Relaxed structures: TiPO4

Biaxial strain was applied to TiPO4 in the (010) plane. Positive strain is tensile. The atoms and the rest of the lattice relaxed, so that the only stress is the imposed one.

TiPO4 (Cmcm), -1% biaxial strain in the (010) plane, relaxed in PBEsol (GPAW):
{"group": "Cmcm", "cell": {"a": 5.427, "b": 8.106, "c": 5.763}, "sites": [["O", "8f", 0, 0.2413, 0.0306], ["O", "8g", 0.2323, 0.4651, 0.25], ["P", "4c", 0, 0.3478, 0.25], ["Ti", "4a", 0, 0, 0]]}

TiPO4 (Cmcm), -0.5% biaxial strain in the (010) plane, relaxed in PBEsol (GPAW):
{"group": "Cmcm", "cell": {"a": 5.454, "b": 8.069, "c": 5.792}, "sites": [["O", "8f", 0, 0.2419, 0.0315], ["O", "8g", 0.2326, 0.4656, 0.25], ["P", "4c", 0, 0.349, 0.25], ["Ti", "4a", 0, 0, 0]]}

TiPO4 (Cmcm), +0.5% biaxial strain in the (010) plane, relaxed in PBEsol (GPAW):
{"group": "Cmcm", "cell": {"a": 5.509, "b": 7.998, "c": 5.85}, "sites": [["O", "8f", 0, 0.2432, 0.0333], ["O", "8g", 0.2331, 0.4667, 0.25], ["P", "4c", 0, 0.3514, 0.25], ["Ti", "4a", 0, 0, 0]]}

TiPO4 (Cmcm), +1% biaxial strain in the (010) plane, relaxed in PBEsol (GPAW):
{"group": "Cmcm", "cell": {"a": 5.537, "b": 7.963, "c": 5.879}, "sites": [["O", "8f", 0, 0.2438, 0.0342], ["O", "8g", 0.2333, 0.4672, 0.25], ["P", "4c", 0, 0.3525, 0.25], ["Ti", "4a", 0, 0, 0]]}

TiPO4 (Cmcm), +1% biaxial strain in the (010) plane, other dimensions held, relaxed in PBEsol (GPAW):
{"group": "Cmcm", "cell": {"a": 5.537, "b": 8.033, "c": 5.879}, "sites": [["O", "8f", 0, 0.2422, 0.0347], ["O", "8g", 0.2329, 0.4652, 0.25], ["P", "4c", 0, 0.3507, 0.25], ["Ti", "4a", 0, 0, 0]]}
